Computed properties of MgCuOS (Pmmm)

This crystal was derived from CaCuOS (Pmmm; itself made from CaCuO2 by substitution) by replacing Ca by Pb, then replacing Pb by Mg.

Method
We optimised the atoms and lattice with plane-wave PBE in VASP, keeping the symmetry. For comparison we relaxed it with the machine-learned potential MACE-MPA-0.

Computing times, on virtual CPUs of a shared server
Method | k-points | One run
PBE (VASP) | 9×8×8 | 2.2 min on 1 CPU
MACE-MPA-0 | n/a | under 1 s on 1 CPU
One run is the wall time to compute the 4-atom cell from scratch, at fixed geometry with those k-points, plus any analysis of its bands, orbitals and charges, which differs between methods.

A machine-learned potential finds that this structure, once disturbed, distorts and gains at least 254 meV per atom. The density of states is a broadened average over interpolated bands, and can be 20% or more from the value at the Fermi level itself. The orbitals' densities at the program's own Fermi level add up to more than the PBE density of states. Two such values in three are over 10% too low, and some by half. The formation energy's elemental references include the S8 molecule. The Fermi velocity is from interpolated bands, which at times puts it 10 to 20% too low.

Properties
Property | Method and value
Formation energy (eV/atom) | PBE gives −0.762, MACE-MPA-0 gives −0.805
Volume per atom (Å³) | PBE gives 14.87, MACE-MPA-0 gives 14.66
Density of states at E_F (states/eV per atom) | PBE gives 0.30
Mean Fermi velocity (10⁵ m/s) | PBE gives 4.8

It has no band gap in PBE, and the states at the Fermi level are mainly Cu d and O p.

Stability
At 0 K, MACE-MPA-0 finds it unstable against strain.

Structure
The crystal is orthorhombic, Pmmm (No. 47), with a = 3.402 Å, b = 3.781 Å, c = 4.625 Å. Its sites are O 1e (0, 1/2, 0); S 1c (0, 0, 1/2); Mg 1h (1/2, 1/2, 1/2); Cu 1a (0, 0, 0).